Relaxed structures: Ga5Al2As7

One point defect at a time was put into Ga5Al2As7: Al vacancy; Ga vacancy (site 1 of 3); As-on-Ga antisite (site 3 of 3). The perfect cell has 28 atoms. Its lattice was held, and the atoms relaxed.

Ga5Al2As7 (Imm2), relaxed in r2SCAN (our DFT code):
{"group": "Imm2", "cell": {"a": 4.014, "b": 28.072, "c": 5.665}, "sites": [["Al", "4d", 0, 0.4285, 0.0006], ["As", "2b", 0, 0.5, 0.7507], ["As", "4d", 0, 0.0715, 0.7496], ["As", "4d", 0, 0.2143, 0.7493], ["As", "4d", 0, 0.3571, 0.7501], ["Ga", "2a", 0, 0, 0.0003], ["Ga", "4d", 0, 0.143, 0.0002], ["Ga", "4d", 0, 0.2856, 0.9997]]}

Ga5Al2As7 (Imm2), relaxed in PBEsol (our DFT code):
{"group": "Imm2", "cell": {"a": 4.01, "b": 28.04, "c": 5.657}, "sites": [["Al", "4d", 0, 0.4285, 0.9994], ["As", "2b", 0, 0.5, 0.2498], ["As", "4d", 0, 0.0715, 0.25], ["As", "4d", 0, 0.2143, 0.2508], ["As", "4d", 0, 0.357, 0.2501], ["Ga", "2a", 0, 0, 0.9997], ["Ga", "4d", 0, 0.143, 0.9997], ["Ga", "4d", 0, 0.2855, 0.0002]]}

Ga5Al2As7 (started in Imm2), relaxed in SG4 (VASP):
{"group": "Cm", "cell": {"a": 6.924, "b": 28.0, "c": 4.005, "beta": 125.34}, "sites": [["Al", "4b", 0.4994, 0.4285, 0.9995], ["As", "2a", 0.2498, 0, 0.25], ["As", "4b", 0.25, 0.4285, 0.2501], ["As", "4b", 0.2501, 0.143, 0.2501], ["As", "4b", 0.2508, 0.2857, 0.2507], ["Ga", "2a", 0.4996, 0, 0.9998], ["Ga", "4b", 0.0001, 0.2144, 0], ["Ga", "4b", 0.4997, 0.143, 0.9997]]}

Ga5Al2As7 (Imm2), relaxed in r2SCAN+rVV10 (our DFT code):
{"group": "Imm2", "cell": {"a": 4.001, "b": 27.981, "c": 5.646}, "sites": [["Al", "4d", 0, 0.4285, 0.9993], ["As", "2b", 0, 0.5, 0.2494], ["As", "4d", 0, 0.0715, 0.2501], ["As", "4d", 0, 0.2143, 0.2508], ["As", "4d", 0, 0.357, 0.25], ["Ga", "2a", 0, 0, 0.9996], ["Ga", "4d", 0, 0.1431, 0.9998], ["Ga", "4d", 0, 0.2855, 0.0004]]}

A neutral Al vacancy in Ga5Al2As7 (Imm2), 28-atom cell, spin-polarized, relaxed in r2SCAN (our DFT code):
27
Lattice="4.0136 0 -5.6648 4.0136 0 5.6648 2.0068 -14.036 2.8324" pbc="T T T"
Ga 6.02 -8.17 -2.801
Ga 6.017 -4.024 -2.828
As 6.02 -13.798 -1.494
As 6.021 -10.293 -1.506
As 6.017 -6.074 -1.434
As 2.016 -1.963 -1.43
As 6.012 -1.984 -1.433
Ga 4.039 -13.954 -0.002
Ga 8.002 -13.962 -0.002
Ga 4.044 -10.099 0
Ga 7.998 -10.09 -0.001
Ga 4.014 -6.039 0.015
Ga 8.025 -6.005 0.011
Al 4.014 -1.981 0.001
As 4.021 -8.063 1.405
As 8.021 -8.043 1.403
As 4.015 -4.013 1.408
As 8.024 -3.951 1.394
As 3.941 -12.025 1.499
As 8.098 -12.025 1.497
Al 6.02 -12.027 2.832
Ga 6.021 -8.04 2.842
Ga 6.022 -3.989 2.839
As 6.022 -6.012 4.242
As 6.021 -14.025 4.269
As 6.022 -10.03 4.273
Al 4.013 -1.871 5.663

A neutral Al vacancy in Ga5Al2As7 (Imm2), 28-atom cell, spin-polarized, relaxed in PBEsol (our DFT code) (doubtful):
27
Lattice="4.0104 0 -5.6566 4.0104 0 5.6566 2.0052 -14.0198 2.8283" pbc="T T T"
Ga 6.015 -8.203 -2.791
Ga 6.015 -4.024 -2.815
As 6.012 -13.646 -1.537
As 6.016 -10.389 -1.549
As 6.017 -6.089 -1.434
As 6.011 -1.97 -1.43
As 2.008 -1.945 -1.426
Ga 4.051 -13.924 -0.009
Ga 7.974 -13.932 -0.011
Ga 4.055 -10.112 -0.01
Ga 7.976 -10.102 -0.01
Ga 4.015 -6.041 0.016
Ga 8.02 -5.989 0.019
Al 4.01 -1.975 0.002
Al 8.019 -1.812 0.023
As 4.017 -8.074 1.4
As 8.015 -8.046 1.397
As 4.013 -4.014 1.409
As 8.021 -3.924 1.394
As 3.867 -12.015 1.536
As 8.166 -12.015 1.539
Al 6.015 -12.016 2.803
Ga 6.017 -8.037 2.839
Ga 6.019 -3.977 2.84
As 6.018 -6.005 4.238
As 6.014 -14.002 4.269
As 6.016 -10.027 4.27

A neutral Al vacancy in Ga5Al2As7 (Imm2), 28-atom cell, spin-polarized, relaxed in r2SCAN+rVV10 (our DFT code):
27
Lattice="4.0007 0 -5.6463 4.0007 0 5.6463 2.0003 -13.9906 2.8231" pbc="T T T"
Ga 6.001 -8.162 -2.793
Ga 5.999 -4.016 -2.818
As 6.001 -13.709 -1.497
As 6.001 -10.297 -1.512
As 5.998 -6.066 -1.432
As 2.009 -1.951 -1.427
As 5.994 -1.976 -1.43
Ga 4.027 -13.902 -0.001
Ga 7.975 -13.912 -0.002
Ga 4.031 -10.075 -0.001
Ga 7.971 -10.063 -0.002
Ga 4.002 -6.024 0.014
Ga 7.999 -5.982 0.012
Al 4.002 -1.975 0.001
Al 8.001 -1.844 0.004
As 4.008 -8.043 1.398
As 7.995 -8.019 1.396
As 4.003 -4.003 1.403
As 7.999 -3.931 1.389
As 3.901 -11.986 1.51
As 8.099 -11.985 1.507
Al 6 -11.987 2.817
Ga 6.002 -8.013 2.833
Ga 6.002 -3.974 2.831
As 6.003 -5.992 4.229
As 6.002 -13.978 4.255
As 6.002 -9.997 4.259

A neutral Ga vacancy (site 1 of 3) in Ga5Al2As7 (Imm2), 28-atom cell, spin-polarized, relaxed in r2SCAN (our DFT code):
27
Lattice="4.0136 0 -5.6648 4.0136 0 5.6648 2.0068 -14.036 2.8324" pbc="T T T"
As 6.022 -14.034 -1.428
As 6.028 -9.983 -1.429
As 1.998 -2.028 -1.432
As 6.031 -2.047 -1.43
As 5.949 -6.018 -1.32
Ga 8.028 -10 0.004
Ga 4.013 -9.879 0.02
Ga 8.027 -6.02 0.007
Al 4.014 -2.138 -0.001
Al 8.028 -2.03 0.003
As 4.013 -7.758 1.331
As 4.014 -4.252 1.337
As 4.011 -11.974 1.396
As 8.029 -12.033 1.408
As 8.028 -8.012 1.447
As 8.028 -4.025 1.443
As 4.011 -0.058 1.389
Al 2.008 -12.008 2.832
Al 6.018 -12.041 2.828
Ga 5.99 -7.954 2.837
Ga 2.037 -7.945 2.838
Ga 2.035 -4.092 2.834
Ga 5.992 -4.084 2.834
Ga 2.009 -0.022 2.832
As 6.013 -10.003 4.234
As 6.089 -6.019 4.342
Ga 8.024 -14.025 5.662

A neutral Ga vacancy (site 1 of 3) in Ga5Al2As7 (Imm2), 28-atom cell, spin-polarized, relaxed in PBEsol (our DFT code) (doubtful):
27
Lattice="4.0104 0 -5.6566 4.0104 0 5.6566 2.0052 -14.0198 2.8283" pbc="T T T"
Ga 6.019 -0.032 -2.822
As 6.018 -14.015 -1.422
As 6.025 -9.944 -1.43
As 6.021 -2.065 -1.427
As 1.999 -2.04 -1.431
As 5.873 -6.01 -1.274
Ga 4.009 -14.002 0.008
Ga 8.022 -9.98 0.008
Ga 4.01 -9.812 0.023
Al 4.009 -2.203 0.022
Al 8.021 -2.037 0.007
As 4.011 -7.617 1.28
As 4.007 -4.399 1.294
As 8.023 -12.02 1.406
As 4.012 -11.929 1.387
As 8.022 -7.99 1.448
As 8.019 -4.035 1.446
As 4.01 -0.091 1.389
Al 2.01 -11.984 2.831
Al 6.014 -12.036 2.834
Ga 2.053 -7.905 2.823
Ga 5.969 -7.916 2.823
Ga 2.048 -4.109 2.825
Ga 5.967 -4.099 2.822
As 6.007 -9.972 4.222
As 6.158 -6.009 4.384
Ga 4.01 -6.013 5.633

A neutral Ga vacancy (site 1 of 3) in Ga5Al2As7 (Imm2), 28-atom cell, spin-polarized, relaxed in r2SCAN+rVV10 (our DFT code):
27
Lattice="4.0007 0 -5.6463 4.0007 0 5.6463 2.0003 -13.9906 2.8231" pbc="T T T"
As 6.003 -13.987 -1.425
As 6.01 -9.938 -1.428
As 6.009 -2.05 -1.427
As 1.993 -2.026 -1.431
As 5.891 -5.999 -1.295
Ga 3.998 -13.976 0.001
Ga 8.003 -9.963 0.007
Ga 4.001 -9.817 0.022
Al 4 -2.164 0.007
Al 8.002 -2.028 0.004
As 4.001 -7.677 1.317
As 4 -4.302 1.326
As 8.003 -11.994 1.401
As 3.999 -11.919 1.387
As 8.003 -7.98 1.439
As 8.002 -4.019 1.435
As 3.998 -0.074 1.384
Al 2.002 -11.963 2.824
Al 5.999 -12.006 2.823
Ga 2.032 -7.903 2.828
Ga 5.97 -7.916 2.827
Ga 2.028 -4.092 2.825
Ga 5.971 -4.082 2.824
Ga 2.002 -0.027 2.827
As 5.995 -9.963 4.216
As 6.106 -5.999 4.347
Ga 3.999 -6.001 5.633

A neutral As-on-Ga antisite (site 3 of 3) in Ga5Al2As7 (Imm2), 28-atom cell, relaxed in r2SCAN (our DFT code):
28
Lattice="4.0136 0 -5.6648 4.0136 0 5.6648 2.0068 -14.036 2.8324" pbc="T T T"
As 3.921 0 -4.337
Ga 6.019 -8.036 -2.828
Ga 2.007 0 -2.817
As 6.024 -10.02 -1.404
As 6.022 -6.059 -1.401
As 6.02 -2.167 -1.368
As 2.006 -2.012 -1.415
Ga 4.013 -10.015 -0.002
Ga 4.014 -6.035 0.003
Ga 8.026 -6 0.005
Al 4.01 -2.054 -0.006
As 4.11 0 1.322
As 4.013 -12.024 1.417
As 4.012 -8.028 1.427
As 8.029 -7.977 1.431
As 4.009 -4.04 1.426
As 8.031 -4.016 1.429
As 8.027 -11.869 1.465
Al 2.01 -11.993 2.825
Al 6.017 -11.982 2.826
Ga 6.021 -8.001 2.835
Ga 2.006 -4.099 2.825
Ga 6.02 -4.021 2.83
As 2.008 0 2.834
As 6.016 -9.996 4.258
As 6.018 -6.008 4.26
Ga 4.013 -9.937 5.658
Al 4.017 -2.043 5.658

A neutral As-on-Ga antisite (site 3 of 3) in Ga5Al2As7 (Imm2), 28-atom cell, relaxed in PBEsol (our DFT code):
28
Lattice="4.0104 0 -5.6566 4.0104 0 5.6566 2.0052 -14.0198 2.8283" pbc="T T T"
As 3.92 0 -4.319
Ga 6.013 -8.025 -2.826
Ga 2.006 0 -2.805
As 6.016 -10.006 -1.402
As 6.017 -6.047 -1.402
As 6.015 -2.15 -1.375
As 2.005 -2.012 -1.413
Ga 4.01 -10.002 -0.001
Ga 4.012 -6.028 0
Ga 8.019 -5.995 0.002
Al 4.007 -2.05 -0.004
As 4.105 0 1.331
As 4.01 -12.008 1.416
As 4.009 -8.018 1.426
As 8.022 -7.973 1.427
As 4.009 -4.038 1.424
As 8.022 -4.014 1.426
As 8.021 -11.87 1.453
Al 2.008 -11.981 2.823
Al 6.013 -11.97 2.824
Ga 6.017 -7.991 2.828
Ga 2.004 -4.09 2.816
Ga 6.016 -4.017 2.827
As 2.007 0 2.831
As 6.014 -9.982 4.252
As 6.014 -6.001 4.254
Ga 4.01 -9.93 5.645
Al 4.013 -2.039 5.652

A neutral As-on-Ga antisite (site 3 of 3) in Ga5Al2As7 (Imm2), 28-atom cell, relaxed in SG4 (VASP):
28
Lattice="4.005 0 -5.6485 4.005 0 5.6485 2.0025 -13.9998 2.8242" pbc="T T T"
As 3.915 0 -4.311
Ga 6.005 -8.016 -2.823
Ga 2.003 0 -2.799
As 6.01 0 -2.819
As 6.008 -9.993 -1.4
As 6.009 -6.04 -1.4
As 6.007 -2.146 -1.374
As 2.002 -2.009 -1.41
Ga 4.005 -9.989 -0.001
Ga 4.007 -6.019 -0.001
Ga 8.008 -5.984 0.001
Al 4.002 -2.046 -0.003
As 4.099 0 1.331
As 4.004 -11.991 1.415
As 4.003 -8.007 1.423
As 8.011 -7.96 1.424
As 4.004 -4.031 1.421
As 8.01 -4.007 1.424
As 8.01 -11.854 1.451
Al 2.005 -11.966 2.82
Al 6.004 -11.954 2.821
Ga 6.009 -7.981 2.824
Ga 2.002 -4.085 2.811
Ga 6.007 -4.011 2.823
As 6.007 -9.968 4.245
As 6.006 -5.993 4.247
Ga 4.004 -9.915 5.635
Al 4.008 -2.034 5.644

A neutral As-on-Ga antisite (site 3 of 3) in Ga5Al2As7 (Imm2), 28-atom cell, relaxed in r2SCAN+rVV10 (our DFT code):
28
Lattice="4.0007 0 -5.6463 4.0007 0 5.6463 2.0003 -13.9906 2.8231" pbc="T T T"
As 3.909 0 -4.321
Ga 6 -8.012 -2.819
Ga 2.001 0 -2.806
As 6.003 0 -2.818
As 6.005 -9.987 -1.398
As 6.003 -6.042 -1.396
As 6.001 -2.163 -1.365
As 2 -2.007 -1.413
Ga 4 -9.982 -0.003
Ga 4.001 -6.016 0.002
Ga 8 -5.979 0.004
Al 3.997 -2.048 -0.006
As 4.096 0 1.319
As 4 -11.984 1.411
As 3.999 -8.002 1.423
As 8.003 -7.949 1.427
As 3.996 -4.029 1.421
As 8.005 -4.004 1.425
As 8.001 -11.828 1.458
Al 2.004 -11.954 2.816
Al 5.997 -11.942 2.817
Ga 6.002 -7.974 2.825
Ga 2 -4.09 2.815
Ga 6 -4.009 2.82
As 5.997 -9.961 4.244
As 5.999 -5.988 4.246
Ga 4 -9.9 5.639
Al 4.005 -2.037 5.639
